Relaxed structures: HfO2

In HfO2, every Hf atom was replaced by Ti, Zr or W. Each began in the structure of HfO2, and the atoms and the lattice relaxed within its symmetry.

WO2 (P21/c), held on the lattice of HfO2, relaxed in PBEsol:
{"group": "P2_1/c", "cell": {"a": 5.096, "b": 5.177, "c": 5.271, "beta": 99.62}, "sites": [["O", "4e", 0.0669, 0.1652, 0.8554], ["O", "4e", 0.4472, 0.7424, 0.997], ["W", "4e", 0.2762, 0.0481, 0.1978]]}
